Relaxed structures: TiSiC2

One point defect at a time was put into TiSiC2: C vacancy (next to 3 Si and 1 Ti); Si-on-C antisite (next to 3 Si and 1 Ti). The perfect cell has 32 atoms. Its lattice was held, and the atoms relaxed.

A neutral C vacancy (next to 3 Si and 1 Ti) in TiSiC2 (P63mc), 32-atom cell, relaxed in PBEsol (Quantum ESPRESSO):
{"group": "P3m1", "cell": {"a": 6.338, "c": 10.639}, "sites": [["C", "1b", "1/3", "2/3", 0.2397], ["C", "1c", "2/3", "1/3", 0.0125], ["C", "1c", "2/3", "1/3", 0.5103], ["C", "3d", 0.1598, 0.3196, 0.0073], ["C", "3d", 0.1664, 0.3328, 0.5122], ["C", "3d", 0.3326, 0.1663, 0.2427], ["C", "3d", 0.5022, 0.0044, 0.7455], ["Si", "1c", "2/3", "1/3", 0.1906], ["Si", "1c", "2/3", "1/3", 0.6877], ["Si", "3d", 0.1656, 0.3312, 0.1871], ["Si", "3d", 0.1754, 0.3509, 0.6862], ["Ti", "1a", 0, 0, 0.9161], ["Ti", "1b", "1/3", "2/3", 0.4356], ["Ti", "3d", 0.3337, 0.1668, 0.437], ["Ti", "3d", 0.5005, 0.001, 0.9399]]}

A neutral Si-on-C antisite (next to 3 Si and 1 Ti) in TiSiC2 (P63mc), 32-atom cell, relaxed in PBEsol (Quantum ESPRESSO):
{"group": "P3m1", "cell": {"a": 6.338, "c": 10.639}, "sites": [["C", "1b", "1/3", "2/3", 0.2456], ["C", "1c", "2/3", "1/3", 0.0056], ["C", "1c", "2/3", "1/3", 0.5047], ["C", "3d", 0.0003, 0.5002, 0.7348], ["C", "3d", 0.1662, 0.3324, 0.5026], ["C", "3d", 0.1789, 0.3579, 0.0155], ["C", "3d", 0.3336, 0.1668, 0.239], ["Si", "1a", 0, 0, 0.7772], ["Si", "1c", "2/3", "1/3", 0.1829], ["Si", "1c", "2/3", "1/3", 0.6829], ["Si", "3d", 0.1704, 0.3409, 0.192], ["Si", "3d", 0.1799, 0.3599, 0.6767], ["Ti", "1a", 0, 0, 0.0022], ["Ti", "1b", "1/3", "2/3", 0.4342], ["Ti", "3d", 0.001, 0.5005, 0.9317], ["Ti", "3d", 0.3347, 0.1674, 0.432]]}
